Crystal record: Ta2Mo2CN3 (C2/m)

Ta2Mo2CN3 was modelled from Ta2Nb2CN3 (C2/m; itself made from NbN by substitution) by replacing Nb by Mo.

Method
The geometry is from PBEsol (VASP, 520 eV cutoff) under symmetry constraints. Values from the machine-learned potential MACE-MPA-0 follow a separate relaxation.

Computing times, on virtual CPUs of a shared server
Method | k-points | One run
PBEsol (VASP) | 12×8×12 | 2.2 min on 4 CPUs
r2SCAN (VASP) | 12×8×12 | 2.6 min on 8 CPUs
MACE-MPA-0 | n/a | under 1 s on 1 CPU
One run is the wall time to compute the 8-atom cell from scratch, at fixed geometry with those k-points, plus any analysis of its bands, orbitals and charges, which differs between methods.

The density of states is a broadened average over interpolated bands, and can be 20% or more from the value at the Fermi level itself. The formation energy's elemental references include diamond-cubic C.

Properties
Property | PBEsol | MACE-MPA-0
Formation energy (eV/atom) | −0.768 | −0.536
Volume per atom (Å³) | 10.22 | 10.75
Bulk modulus (GPa) | n/a | 285
Density of states at E_F (states/eV per atom) | 0.22 | n/a

It has no band gap in PBEsol, and the states at the Fermi level are mainly Mo d and Ta d.

Stability
At 0 K, MACE-MPA-0 finds no imaginary vibration in a supercell of 32 atoms.

Structure
data_Ta2Mo2CN3
_symmetry_space_group_name_H-M 'C2/m'
_symmetry_Int_Tables_number 12
_cell_length_a 12.055
_cell_length_b 2.948
_cell_length_c 5.054
_cell_angle_alpha 90
_cell_angle_beta 114.44
_cell_angle_gamma 90
loop_
_atom_site_label
_atom_site_fract_x
_atom_site_fract_y
_atom_site_fract_z
C1 0 0.5 0.5
N1 0 0 0
N2 0.2496 0 0.254
Mo1 0.6253 0 0.2927
Ta1 0.1227 0 0.7916